Relaxed structures: In3P2As

In In3P2As, one In atom in 24 (site 2 of 3) was replaced by Fe, Ga or Sn. All runs used one cell of 48 atoms, in which the atoms and the lattice relaxed.

In3P2As (P-4m2), relaxed in r2SCAN+rVV10:
{"group": "P-4m2", "cell": {"a": 4.21, "c": 17.83}, "sites": [["As", "2e", 0, 0, 0.3314], ["In", "2g", 0, 0.5, 0.0814], ["In", "2g", 0, 0.5, 0.4183], ["In", "2g", 0, 0.5, 0.7555], ["P", "1a", 0, 0, 0], ["P", "1c", 0.5, 0.5, 0.5], ["P", "2f", 0.5, 0.5, 0.1629]]}

Fe substituting for In (site 2 of 3) in In3P2As (P-4m2), 1 in 24, spin-polarized, relaxed in r2SCAN:
48
Lattice="0 8.4238 0 -8.4254 0 0 4.2127 4.2119 17.8252" pbc="T T T"
In -4.213 2.106 1.434
In 0 2.106 1.399
In -4.213 6.318 1.443
In 0 6.318 1.43
P -6.326 2.106 2.887
P -2.099 2.106 2.887
P -6.322 6.318 2.896
P -2.104 6.318 2.896
In -6.318 4.212 4.356
In -2.107 4.212 4.356
In -6.318 8.424 4.356
In -2.107 8.424 4.356
As -4.213 4.222 5.925
As 0 4.214 5.911
As -4.213 8.414 5.925
As 0 8.421 5.911
In -4.213 2.106 7.472
In 0 2.106 7.461
In -4.213 6.318 7.514
In 0 6.318 7.472
P -2.1 10.53 8.925
P 2.1 10.53 8.925
P -2.084 6.318 8.966
P 2.084 6.318 8.966
In -2.073 4.192 10.414
In 2.073 4.192 10.414
In -2.073 8.443 10.414
In 2.073 8.443 10.414
As -4.213 4.211 11.922
As -4.213 8.424 11.922
As 0 4.069 12.041
As 0 8.566 12.041
In 0 6.318 13.442
In -4.213 6.318 13.47
In -4.213 10.53 13.474
Fe 0 10.53 13.516
P -1.994 10.53 14.808
P 1.994 10.53 14.808
P -2.1 6.318 14.909
P 2.1 6.318 14.909
In -2.086 4.186 16.327
In 2.086 4.186 16.327
In -2.086 8.45 16.327
In 2.086 8.45 16.327
P -4.213 8.442 17.771
P 0 8.428 17.811
P -4.213 12.618 17.771
P 0 12.631 17.811

Fe substituting for In (site 2 of 3) in In3P2As (P-4m2), 1 in 24, spin-polarized, relaxed in PBEsol (doubtful):
48
Lattice="0 8.3596 0 -8.3541 0 0 4.1771 4.1798 17.7979" pbc="T T T"
In -4.177 2.09 1.431
In 0 2.09 1.38
In -4.177 6.27 1.436
In 0 6.27 1.418
P -6.276 2.09 2.877
P -2.078 2.09 2.877
P -6.27 6.27 2.886
P -2.084 6.27 2.886
In -6.266 4.18 4.342
In -2.089 4.18 4.342
In -6.266 8.359 4.342
In -2.089 8.359 4.342
As -4.177 4.194 5.916
As 0 4.183 5.902
As -4.177 8.345 5.916
As 0 8.357 5.902
In -4.177 2.09 7.456
In 0 2.09 7.452
In -4.177 6.27 7.516
In 0 6.27 7.464
P -2.084 10.45 8.913
P 2.084 10.45 8.913
P -2.061 6.27 8.966
P 2.061 6.27 8.966
In -2.044 4.155 10.404
In 2.044 4.155 10.404
In -2.044 8.384 10.404
In 2.044 8.384 10.404
As -4.177 4.171 11.913
As -4.177 8.368 11.913
As 0 3.968 12.065
As 0 8.571 12.065
In 0 6.27 13.407
In -4.177 6.27 13.454
In -4.177 10.45 13.489
Fe 0 10.45 13.507
P -1.91 10.45 14.756
P 1.91 10.45 14.756
P -2.077 6.27 14.884
P 2.077 6.27 14.884
In -2.061 4.143 16.292
In 2.061 4.143 16.292
In -2.061 8.396 16.292
In 2.061 8.396 16.292
P -4.177 8.382 17.729
P -4.177 12.518 17.729
P 0 4.177 17.784
P 0 8.363 17.784

Fe substituting for In (site 2 of 3) in In3P2As (P-4m2), 1 in 24, spin-polarized, relaxed in r2SCAN+rVV10:
48
Lattice="0 8.3932 0 -8.3947 0 0 4.1973 4.1966 17.7533" pbc="T T T"
In -4.197 2.098 1.429
In 0 2.098 1.392
In -4.197 6.295 1.438
In 0 6.295 1.425
P -6.303 2.098 2.875
P -2.091 2.098 2.875
P -6.299 6.295 2.885
P -2.096 6.295 2.885
In -6.295 4.197 4.339
In -2.1 4.197 4.339
In -6.295 8.393 4.339
In -2.1 8.393 4.339
As -4.197 4.207 5.902
As 0 4.199 5.887
As -4.197 8.383 5.902
As 0 8.391 5.887
In -4.197 2.098 7.442
In 0 2.098 7.431
In 0 6.295 7.441
In -4.197 6.295 7.486
P -2.075 6.295 8.931
P 2.075 6.295 8.931
P -2.092 10.492 8.889
P 2.092 10.492 8.889
In -2.065 4.177 10.372
In 2.065 4.177 10.372
In -2.065 8.413 10.372
In 2.065 8.413 10.372
As -4.197 4.195 11.874
As -4.197 8.394 11.874
As 0 4.053 11.993
As 0 8.537 11.993
In -4.197 6.295 13.415
In 0 6.295 13.384
In -4.197 10.492 13.421
Fe 0 10.492 13.462
P -1.985 10.492 14.748
P 1.985 10.492 14.748
P -2.091 6.295 14.848
P 2.091 6.295 14.848
In -2.078 4.171 16.26
In 2.078 4.171 16.26
In -2.078 8.419 16.26
In 2.078 8.419 16.26
P -4.197 8.412 17.698
P 0 8.398 17.739
P -4.197 12.571 17.698
P 0 12.585 17.739

Ga substituting for In (site 2 of 3) in In3P2As (P-4m2), 1 in 24, relaxed in r2SCAN:
48
Lattice="0 8.4282 0 -8.4235 0 0 4.2117 4.2141 17.8431" pbc="T T T"
In -4.212 2.107 1.445
In 0 2.107 1.398
In -4.212 6.321 1.45
In 0 6.321 1.436
P -6.327 2.107 2.891
P -2.096 2.107 2.891
P -6.321 6.321 2.902
P -2.103 6.321 2.902
In -6.318 4.213 4.361
In -2.106 4.213 4.361
In -6.318 8.429 4.361
In -2.106 8.429 4.361
As -4.212 4.225 5.928
As 0 4.217 5.918
As -4.212 8.418 5.928
As 0 8.426 5.918
In -4.212 2.107 7.472
In 0 2.107 7.468
In -4.212 6.321 7.518
In 0 6.321 7.478
P -2.103 10.535 8.93
P 2.103 10.535 8.93
P -2.084 6.321 8.972
P 2.084 6.321 8.972
In -2.08 4.194 10.417
In 2.08 4.194 10.417
In -2.08 8.449 10.417
In 2.08 8.449 10.417
As -4.212 4.218 11.932
As -4.212 8.425 11.932
As 0 4.113 12.029
As 0 8.529 12.029
In -4.212 6.321 13.486
In 0 6.321 13.478
In -4.212 10.535 13.472
Ga 0 10.535 13.489
P -2.004 10.535 14.841
P 2.004 10.535 14.841
P -2.103 6.321 14.933
P 2.103 6.321 14.933
In -2.083 4.191 16.352
In 2.083 4.191 16.352
In -2.083 8.451 16.352
In 2.083 8.451 16.352
P -4.212 8.449 17.791
P 0 8.431 17.837
P -4.212 12.621 17.791
P 0 12.639 17.837

Ga substituting for In (site 2 of 3) in In3P2As (P-4m2), 1 in 24, relaxed in PBEsol:
48
Lattice="0 8.3942 0 -8.3894 0 0 4.1947 4.1971 17.7548" pbc="T T T"
In -4.195 2.099 1.436
In 0 2.099 1.39
In -4.195 6.296 1.441
In 0 6.296 1.428
P -6.302 2.099 2.874
P -2.087 2.099 2.874
P -6.295 6.296 2.885
P -2.094 6.296 2.885
In -6.292 4.196 4.335
In -2.098 4.196 4.335
In -6.292 8.395 4.335
In -2.098 8.395 4.335
As -4.195 4.208 5.898
As 0 4.199 5.887
As -4.195 8.383 5.898
As 0 8.392 5.887
In -4.195 2.099 7.435
In 0 2.099 7.433
In 0 6.296 7.442
In -4.195 6.296 7.483
P -2.075 6.296 8.928
P 2.075 6.296 8.928
P -2.095 10.493 8.886
P 2.095 10.493 8.886
In -2.071 4.177 10.364
In 2.071 4.177 10.364
In -2.071 8.414 10.364
In 2.071 8.414 10.364
As -4.195 4.201 11.874
As -4.195 8.39 11.874
As 0 4.097 11.971
As 0 8.494 11.971
In -4.195 6.296 13.424
In 0 6.296 13.414
In -4.195 10.493 13.41
Ga 0 10.493 13.428
P -1.999 10.493 14.771
P 1.999 10.493 14.771
P -2.095 6.296 14.862
P 2.095 6.296 14.862
In -2.076 4.174 16.273
In 2.076 4.174 16.273
In -2.076 8.417 16.273
In 2.076 8.417 16.273
P -4.195 8.415 17.704
P 0 8.397 17.749
P -4.195 12.571 17.704
P 0 12.588 17.749

Ga substituting for In (site 2 of 3) in In3P2As (P-4m2), 1 in 24, relaxed in r2SCAN+rVV10:
48
Lattice="0 8.3966 0 -8.3917 0 0 4.1959 4.1983 17.7733" pbc="T T T"
In -4.196 2.099 1.439
In 0 2.099 1.391
In -4.196 6.297 1.445
In 0 6.297 1.431
P -6.304 2.099 2.88
P -2.087 2.099 2.88
P -6.297 6.297 2.892
P -2.095 6.297 2.892
In -6.294 4.197 4.344
In -2.098 4.197 4.344
In -6.294 8.398 4.344
In -2.098 8.398 4.344
As -4.196 4.21 5.906
As 0 4.201 5.895
As -4.196 8.385 5.906
As 0 8.394 5.895
In -4.196 2.099 7.442
In 0 2.099 7.439
In 0 6.297 7.448
In -4.196 6.297 7.491
P -2.075 6.297 8.938
P 2.075 6.297 8.938
P -2.095 10.496 8.895
P 2.095 10.496 8.895
In -2.071 4.178 10.377
In 2.071 4.178 10.377
In -2.071 8.417 10.377
In 2.071 8.417 10.377
As -4.196 4.202 11.885
As -4.196 8.393 11.885
As 0 4.096 11.983
As 0 8.498 11.983
In -4.196 6.297 13.433
In 0 6.297 13.423
In -4.196 10.496 13.421
Ga 0 10.496 13.436
P -1.996 10.496 14.781
P 1.996 10.496 14.781
P -2.095 6.297 14.874
P 2.095 6.297 14.874
In -2.075 4.175 16.287
In 2.075 4.175 16.287
In -2.075 8.42 16.287
In 2.075 8.42 16.287
P -4.196 8.418 17.72
P -4.196 12.573 17.72
P 0 8.4 17.768
P 0 12.592 17.768

Sn substituting for In (site 2 of 3) in In3P2As (P-4m2), 1 in 24, relaxed in r2SCAN:
48
Lattice="0 8.4588 0 -8.4912 0 0 4.2456 4.2294 17.9258" pbc="T T T"
P 0 0.004 0.014
P 0 4.225 0.014
In -4.246 2.115 1.459
In 0 2.115 1.481
In -4.246 6.344 1.465
In 0 6.344 1.47
P -6.362 2.115 2.92
P -2.129 2.115 2.92
P -6.367 6.344 2.918
P -2.124 6.344 2.918
In -6.365 4.229 4.382
In -2.126 4.229 4.382
In -6.365 8.459 4.382
In -2.126 8.459 4.382
As -4.246 4.231 5.937
As 0 4.231 5.931
As -4.246 8.457 5.937
As 0 8.458 5.931
In -4.246 2.115 7.49
In 0 2.115 7.486
In -4.246 6.344 7.497
In 0 6.344 7.489
P -2.121 2.115 8.952
P 2.121 2.115 8.952
P -2.118 6.344 8.955
P 2.118 6.344 8.955
In -2.135 4.227 10.41
In 2.135 4.227 10.41
In -2.135 8.461 10.41
In 2.135 8.461 10.41
As -4.246 4.235 11.976
As 0 4.24 11.976
As 0 8.448 11.976
As -4.246 8.453 11.976
In -4.246 6.344 13.543
In -4.246 10.574 13.517
In 0 6.344 13.576
Sn 0 10.574 13.584
P -2.13 6.344 15.009
P 2.13 6.344 15.009
P -2.174 10.574 15.017
P 2.174 10.574 15.017
In -2.131 4.239 16.485
In 2.131 4.239 16.485
In -2.131 8.45 16.485
In 2.131 8.45 16.485
P 0 8.462 17.921
P 0 12.686 17.921

Sn substituting for In (site 2 of 3) in In3P2As (P-4m2), 1 in 24, relaxed in PBEsol:
48
Lattice="0 8.4218 0 -8.4537 0 0 4.2268 4.2109 17.8415" pbc="T T T"
P -4.227 4.213 -0.001
P 0 4.21 0.01
P -4.227 8.419 -0.001
P 0 8.422 0.01
In -4.227 2.105 1.454
In 0 2.105 1.467
In -4.227 6.316 1.46
In 0 6.316 1.462
P -6.336 2.105 2.902
P -2.118 2.105 2.902
P -6.34 6.316 2.902
P -2.114 6.316 2.902
In -6.337 4.21 4.357
In -2.116 4.21 4.357
In -6.337 8.423 4.357
In -2.116 8.423 4.357
As -4.227 4.213 5.908
As 0 4.213 5.902
As -4.227 8.419 5.908
As 0 8.42 5.902
In -4.227 2.105 7.456
In 0 2.105 7.451
In -4.227 6.316 7.465
In 0 6.316 7.456
P -2.111 2.105 8.908
P 2.111 2.105 8.908
P -2.108 6.316 8.914
P 2.108 6.316 8.914
In -2.127 4.207 10.36
In 2.127 4.207 10.36
In -2.127 8.426 10.36
In 2.127 8.426 10.36
As -4.227 4.218 11.922
As 0 4.228 11.92
As -4.227 8.415 11.922
As 0 8.404 11.92
In -4.227 6.316 13.486
In 0 6.316 13.525
In -4.227 10.527 13.456
Sn 0 10.527 13.512
P -2.122 6.316 14.944
P 2.122 6.316 14.944
P -2.154 10.527 14.947
P 2.154 10.527 14.947
In -2.118 4.22 16.41
In 2.118 4.22 16.41
In -2.118 8.413 16.41
In 2.118 8.413 16.41

Sn substituting for In (site 2 of 3) in In3P2As (P-4m2), 1 in 24, relaxed in r2SCAN+rVV10:
48
Lattice="0 8.4261 0 -8.4607 0 0 4.2303 4.213 17.8505" pbc="T T T"
P 0 0.004 0.015
P 0 4.209 0.015
In -4.23 2.107 1.451
In 0 2.107 1.477
In -4.23 6.32 1.458
In 0 6.32 1.464
P -6.338 2.107 2.908
P -2.123 2.107 2.908
P -6.344 6.32 2.906
P -2.117 6.32 2.906
In -6.342 4.213 4.364
In -2.119 4.213 4.364
In -6.342 8.426 4.364
In -2.119 8.426 4.364
As -4.23 4.216 5.914
As 0 4.214 5.905
As -4.23 8.424 5.914
As 0 8.425 5.905
In -4.23 2.107 7.459
In 0 2.107 7.454
In -4.23 6.32 7.468
In 0 6.32 7.458
P -2.113 2.107 8.914
P 2.113 2.107 8.914
P -2.11 6.32 8.918
P 2.11 6.32 8.918
In -2.126 4.21 10.367
In 2.126 4.21 10.367
In -2.126 8.429 10.367
In 2.126 8.429 10.367
As -4.23 4.22 11.924
As 0 4.222 11.927
As -4.23 8.419 11.924
As 0 8.417 11.927
In -4.23 6.32 13.486
In 0 6.32 13.519
In -4.23 10.533 13.457
Sn 0 10.533 13.532
P -2.123 6.32 14.945
P 2.123 6.32 14.945
P -2.17 10.533 14.953
P 2.17 10.533 14.953
In -2.125 4.222 16.415
In 2.125 4.222 16.415
In -2.125 8.417 16.415
In 2.125 8.417 16.415
P 0 8.429 17.844
P 0 12.636 17.844
